Relaxed structures: HgZn4Se2Te3

One point defect at a time was put into HgZn4Se2Te3: Se vacancy (next to 1 Hg and 3 Zn); H interstitial. The perfect cell has 30 atoms. Its lattice was held, and the atoms relaxed.

HgZn4Se2Te3 (Cm), relaxed in r2SCAN:
{"group": "Cm", "cell": {"a": 7.373, "b": 4.257, "c": 17.685, "beta": 97.99}, "sites": [["Hg", "2a", 0.4058, 0.5, 0.7185], ["Se", "2a", 0.3496, 0, 0.0488], ["Se", "2a", 0.4566, 0.5, 0.8692], ["Te", "2a", 0.0482, 0.5, 0.6455], ["Te", "2a", 0.1478, 0, 0.443], ["Te", "2a", 0.2466, 0.5, 0.2398], ["Zn", "2a", 0.0975, 0, 0.2925], ["Zn", "2a", 0.1963, 0.5, 0.089], ["Zn", "2a", 0.3029, 0, 0.9083], ["Zn", "2a", 0.4987, 0, 0.4955]]}

HgZn4Se2Te3 (Cm), relaxed in PBEsol:
{"group": "Cm", "cell": {"a": 7.32, "b": 4.226, "c": 17.555, "beta": 97.99}, "sites": [["Hg", "2a", 0.0941, 0, 0.281], ["Se", "2a", 0.0434, 0, 0.1308], ["Se", "2a", 0.1503, 0.5, 0.9511], ["Te", "2a", 0.2534, 0, 0.7601], ["Te", "2a", 0.3521, 0.5, 0.557], ["Te", "2a", 0.4518, 0, 0.3544], ["Zn", "2a", 0.0013, 0.5, 0.5046], ["Zn", "2a", 0.1971, 0.5, 0.0919], ["Zn", "2a", 0.3039, 0, 0.9115], ["Zn", "2a", 0.4026, 0.5, 0.7077]]}

HgZn4Se2Te3 (Cm), relaxed in r2SCAN+rVV10:
{"group": "Cm", "cell": {"a": 7.33, "b": 4.232, "c": 17.597, "beta": 97.98}, "sites": [["Hg", "2a", 0.4057, 0.5, 0.7189], ["Se", "2a", 0.3497, 0, 0.0488], ["Se", "2a", 0.4567, 0.5, 0.8695], ["Te", "2a", 0.048, 0.5, 0.6454], ["Te", "2a", 0.1479, 0, 0.4429], ["Te", "2a", 0.2466, 0.5, 0.2396], ["Zn", "2a", 0.0975, 0, 0.2924], ["Zn", "2a", 0.1963, 0.5, 0.0887], ["Zn", "2a", 0.3029, 0, 0.9081], ["Zn", "2a", 0.4988, 0, 0.4955]]}

A neutral Se vacancy (next to 1 Hg and 3 Zn) in HgZn4Se2Te3 (Cm), 30-atom cell, relaxed in r2SCAN (doubtful: a reported test of magnetic order or of stability may not show what is said of it):
29
Lattice="0 -7.3733 0 -6.3855 -3.6867 0 2.1285 -1.2289 -17.513" pbc="T T T"
Zn -4.266 -7.97 -15.972
Zn -0.633 -7.008 -16.016
Zn -1.616 -3.381 -15.972
Se -2.14 -8.596 -14.963
Se -0.011 -4.909 -14.963
Hg -3.987 -5.072 -14.484
Hg -2.118 -8.608 -11.611
Hg 0.01 -4.922 -11.611
Te -4.249 -10.273 -11.374
Te 0.387 -2.244 -11.374
Te -2.495 -5.933 -11.35
Zn -4.254 -9.893 -8.76
Zn 0.055 -2.43 -8.76
Zn -2.178 -6.116 -8.737
Te -4.259 -7.418 -7.77
Te -0.031 -7.355 -7.772
Te -2.091 -3.663 -7.77
Zn -4.265 -7.385 -5.15
Zn -0.019 -7.362 -5.154
Zn -2.123 -3.674 -5.15
Te -2.134 -8.597 -4.173
Te -4.267 -4.91 -4.213
Te -0.008 -4.913 -4.173
Zn -4.251 -4.919 -1.583
Zn -2.182 -8.612 -1.548
Zn -0.019 -4.865 -1.548
Se -4.293 -9.832 -0.793
Se -2.142 -6.137 -0.803
Se -0.018 -2.426 -0.793

A neutral Se vacancy (next to 1 Hg and 3 Zn) in HgZn4Se2Te3 (Cm), 30-atom cell, relaxed in PBEsol (doubtful: a reported test of magnetic order or of stability may not show what is said of it):
29
Lattice="0 -7.3199 0 -6.3393 -3.66 0 2.1131 -1.22 -17.3851" pbc="T T T"
Zn -0.637 -6.952 -15.881
Zn -4.229 -7.79 -15.782
Zn -1.707 -3.422 -15.782
Se -2.123 -8.539 -14.806
Se -0.006 -4.872 -14.806
Hg -3.736 -5.163 -14.396
Hg -2.102 -8.551 -11.619
Hg 0.015 -4.883 -11.619
Te -4.216 -10.236 -11.321
Te -2.5 -5.877 -11.296
Te 0.418 -2.211 -11.321
Zn -4.227 -9.814 -8.717
Zn -2.163 -6.071 -8.681
Zn 0.046 -2.412 -8.717
Te -4.234 -7.362 -7.73
Te -0.035 -7.3 -7.732
Te -2.08 -3.632 -7.73
Zn -4.239 -7.33 -5.113
Zn -0.028 -7.304 -5.116
Zn -2.111 -3.644 -5.113
Te -4.243 -4.87 -4.186
Te -2.126 -8.533 -4.136
Te -0.013 -4.873 -4.136
Zn -4.242 -4.871 -1.558
Zn -2.175 -8.546 -1.507
Zn -0.026 -4.823 -1.507
Se -4.275 -9.757 -0.765
Se -2.141 -6.084 -0.795
Se -0.027 -2.399 -0.765

A neutral Se vacancy (next to 1 Hg and 3 Zn) in HgZn4Se2Te3 (Cm), 30-atom cell, relaxed in r2SCAN+rVV10 (doubtful: a reported test of magnetic order or of stability may not show what is said of it):
29
Lattice="0 -7.3304 0 -6.3483 -3.6652 0 2.1161 -1.2217 -17.427" pbc="T T T"
Zn -0.603 -6.983 -15.899
Zn -4.241 -7.875 -15.848
Zn -1.649 -3.385 -15.848
Se -2.127 -8.546 -14.846
Se -0.011 -4.88 -14.846
Hg -3.981 -5.032 -14.417
Hg -2.104 -8.558 -11.593
Hg 0.011 -4.894 -11.593
Te -4.223 -10.228 -11.356
Te 0.398 -2.225 -11.356
Te -2.49 -5.893 -11.326
Zn -4.228 -9.838 -8.747
Zn -2.164 -6.081 -8.719
Zn 0.058 -2.415 -8.747
Te -4.233 -7.378 -7.75
Te -0.03 -7.313 -7.751
Te -2.075 -3.641 -7.75
Zn -4.239 -7.344 -5.133
Zn -0.018 -7.32 -5.135
Zn -2.108 -3.652 -5.133
Te -4.24 -4.882 -4.189
Te -2.121 -8.548 -4.146
Te -0.006 -4.885 -4.146
Zn -4.227 -4.89 -1.561
Zn -2.168 -8.562 -1.521
Zn -0.017 -4.837 -1.521
Se -4.271 -9.777 -0.766
Se -2.126 -6.103 -0.779
Se -0.016 -2.408 -0.766

A neutral H interstitial in HgZn4Se2Te3 (Cm), 30-atom cell, relaxed in r2SCAN:
31
Lattice="0 -7.3733 0 -6.3855 -3.6867 0 2.1285 -1.2289 -17.513" pbc="T T T"
Zn -4.243 -7.313 -16.01
Zn -0.01 -7.312 -15.961
Zn -2.123 -3.594 -16.01
Se -4.241 -4.85 -15.367
Se -2.135 -8.532 -15.278
Se 0 -4.838 -15.325
Hg -4.046 -4.972 -12.737
Hg 0.064 -4.604 -12.714
Hg -2.286 -8.708 -12.621
Te -4.397 -9.888 -11.334
Te 0.07 -2.251 -11.344
Te -1.898 -6.185 -11.248
H -0.332 -7.001 -11.004
Zn -4.256 -9.742 -8.713
Zn 0 -2.388 -8.714
Zn -2.137 -6.057 -8.616
Te -4.269 -7.299 -7.782
Te 0.01 -7.302 -7.769
Te -2.132 -3.588 -7.787
Zn -2.126 -3.6 -5.152
Zn -4.26 -7.298 -5.148
Zn 0.009 -7.301 -5.147
Te -2.126 -8.519 -4.247
Te -4.248 -4.84 -4.247
Te -0.003 -4.841 -4.25
Zn -2.122 -8.522 -1.61
Zn -4.247 -4.845 -1.609
Zn -0.001 -4.847 -1.612
Se -4.249 -9.754 -0.941
Se -2.128 -6.071 -0.908
Se 0.006 -2.39 -0.941

A neutral H interstitial in HgZn4Se2Te3 (Cm), 30-atom cell, relaxed in PBEsol:
31
Lattice="0 -7.3199 0 -6.3393 -3.66 0 2.1131 -1.22 -17.3851" pbc="T T T"
Zn -4.21 -7.258 -15.883
Zn -2.104 -3.57 -15.885
Zn -0.005 -7.258 -15.823
Se -2.12 -8.473 -15.159
Se -4.203 -4.817 -15.228
Se 0.003 -4.799 -15.204
Hg -3.999 -4.951 -12.621
Hg 0.024 -4.544 -12.612
Hg -2.312 -8.651 -12.528
Te -4.421 -9.829 -11.253
Te 0.048 -2.194 -11.266
Te -1.883 -6.154 -11.186
H -0.227 -6.987 -10.976
Zn -4.225 -9.671 -8.651
Zn 0.001 -2.368 -8.657
Zn -2.117 -6.011 -8.577
Te -4.235 -7.242 -7.733
Te 0.009 -7.247 -7.716
Te -2.115 -3.562 -7.738
Zn -4.228 -7.243 -5.118
Zn 0.008 -7.246 -5.111
Zn -2.11 -3.573 -5.121
Te -2.111 -8.457 -4.215
Te -4.216 -4.804 -4.215
Te -0.002 -4.803 -4.219
Zn -2.106 -8.46 -1.593
Zn -4.213 -4.812 -1.592
Zn -0.002 -4.811 -1.596
Se -4.218 -9.684 -0.934
Se -2.109 -6.028 -0.89
Se 0.007 -2.37 -0.932

A neutral H interstitial in HgZn4Se2Te3 (Cm), 30-atom cell, relaxed in r2SCAN+rVV10:
31
Lattice="0 -7.3304 0 -6.3483 -3.6652 0 2.1161 -1.2217 -17.427" pbc="T T T"
Zn -4.22 -7.27 -15.928
Zn -0.012 -7.268 -15.874
Zn -2.112 -3.571 -15.928
Se -4.218 -4.821 -15.292
Se -0.002 -4.809 -15.255
Se -2.123 -8.481 -15.203
Hg -4.003 -4.956 -12.68
Hg 0.058 -4.579 -12.656
Hg -2.275 -8.66 -12.561
Te -4.377 -9.84 -11.283
Te 0.074 -2.234 -11.293
Te -1.883 -6.153 -11.192
H -0.304 -6.975 -10.948
Zn -4.234 -9.681 -8.675
Zn -0.003 -2.37 -8.677
Zn -2.128 -6.018 -8.575
Te -4.249 -7.253 -7.743
Te 0.008 -7.256 -7.732
Te -2.122 -3.562 -7.75
Zn -4.237 -7.255 -5.123
Zn 0.008 -7.258 -5.123
Zn -2.115 -3.577 -5.129
Te -2.115 -8.468 -4.223
Te -4.224 -4.81 -4.223
Te -0.005 -4.812 -4.226
Zn -2.11 -8.471 -1.597
Zn -4.222 -4.816 -1.596
Zn -0.003 -4.819 -1.6
Se -4.225 -9.696 -0.937
Se -2.115 -6.035 -0.9
Se 0.006 -2.375 -0.937
